Relaxed structures: In6As5Sb

In In6As5Sb, one As atom in 15 (site 1 of 5) was replaced by S or Ge. All runs used one cell of 36 atoms, in which the atoms and the lattice relaxed.

S substituting for As (site 1 of 5) in In6As5Sb (P3m1), 1 in 15, relaxed in r2SCAN (VASP):
{"group": "P31m", "cell": {"a": 7.604, "c": 21.358}, "sites": [["As", "1a", 0, 0, 0.035], ["As", "1a", 0, 0, 0.3795], ["As", "2b", "1/3", "2/3", 0.0332], ["As", "2b", "1/3", "2/3", 0.3814], ["As", "2b", "1/3", "2/3", 0.7091], ["As", "3c", 0, 0.3306, 0.5444], ["As", "3c", 0, 0.3326, 0.8701], ["In", "1a", 0, 0, 0.1592], ["In", "1a", 0, 0, 0.5033], ["In", "1a", 0, 0, 0.8337], ["In", "2b", "1/3", "2/3", 0.1574], ["In", "2b", "1/3", "2/3", 0.5058], ["In", "2b", "1/3", "2/3", 0.8337], ["In", "3c", 0, 0.3316, 0.9959], ["In", "3c", 0, 0.3346, 0.3421], ["In", "3c", 0, 0.3362, 0.6676], ["S", "1a", 0, 0, 0.7076], ["Sb", "3c", 0, 0.3347, 0.2091]]}

S substituting for As (site 1 of 5) in In6As5Sb (P3m1), 1 in 15, relaxed in PBEsol (VASP):
{"group": "P31m", "cell": {"a": 7.575, "c": 21.258}, "sites": [["As", "1a", 0, 0, 0.6211], ["As", "1a", 0, 0, 0.9646], ["As", "2b", "1/3", "2/3", 0.2909], ["As", "2b", "1/3", "2/3", 0.6186], ["As", "2b", "1/3", "2/3", 0.9669], ["As", "3c", 0, 0.6676, 0.1298], ["As", "3c", 0, 0.6697, 0.4558], ["In", "1a", 0, 0, 0.1668], ["In", "1a", 0, 0, 0.4971], ["In", "1a", 0, 0, 0.8403], ["In", "2b", "1/3", "2/3", 0.1662], ["In", "2b", "1/3", "2/3", 0.494], ["In", "2b", "1/3", "2/3", 0.8427], ["In", "3c", 0, 0.6647, 0.3323], ["In", "3c", 0, 0.665, 0.658], ["In", "3c", 0, 0.6688, 0.004], ["S", "1a", 0, 0, 0.2925], ["Sb", "3c", 0, 0.6649, 0.7908]]}

Ge substituting for As (site 1 of 5) in In6As5Sb (P3m1), 1 in 15, relaxed in r2SCAN (VASP):
{"group": "P31m", "cell": {"a": 7.533, "c": 21.634}, "sites": [["As", "1a", 0, 0, 0.034], ["As", "1a", 0, 0, 0.3828], ["As", "2b", "1/3", "2/3", 0.0353], ["As", "2b", "1/3", "2/3", 0.3814], ["As", "2b", "1/3", "2/3", 0.7076], ["As", "3c", 0, 0.3333, 0.8719], ["As", "3c", 0, 0.3353, 0.5452], ["Ge", "1a", 0, 0, 0.7083], ["In", "1a", 0, 0, 0.1551], ["In", "1a", 0, 0, 0.507], ["In", "1a", 0, 0, 0.8288], ["In", "2b", "1/3", "2/3", 0.1565], ["In", "2b", "1/3", "2/3", 0.5051], ["In", "2b", "1/3", "2/3", 0.8304], ["In", "3c", 0, 0.3284, 0.6692], ["In", "3c", 0, 0.3324, 0.3424], ["In", "3c", 0, 0.3348, 0.9935], ["Sb", "3c", 0, 0.3322, 0.2105]]}

Ge substituting for As (site 1 of 5) in In6As5Sb (P3m1), 1 in 15, relaxed in PBEsol (VASP):
{"group": "P31m", "cell": {"a": 7.51, "c": 21.564}, "sites": [["As", "1a", 0, 0, 0.6173], ["As", "1a", 0, 0, 0.9662], ["As", "2b", "1/3", "2/3", 0.2925], ["As", "2b", "1/3", "2/3", 0.6188], ["As", "2b", "1/3", "2/3", 0.9646], ["As", "3c", 0, 0.6648, 0.4549], ["As", "3c", 0, 0.6667, 0.1282], ["Ge", "1a", 0, 0, 0.2915], ["In", "1a", 0, 0, 0.1706], ["In", "1a", 0, 0, 0.4932], ["In", "1a", 0, 0, 0.845], ["In", "2b", "1/3", "2/3", 0.1695], ["In", "2b", "1/3", "2/3", 0.4951], ["In", "2b", "1/3", "2/3", 0.8432], ["In", "3c", 0, 0.665, 0.0062], ["In", "3c", 0, 0.6677, 0.6576], ["In", "3c", 0, 0.6714, 0.331], ["Sb", "3c", 0, 0.6681, 0.7894]]}
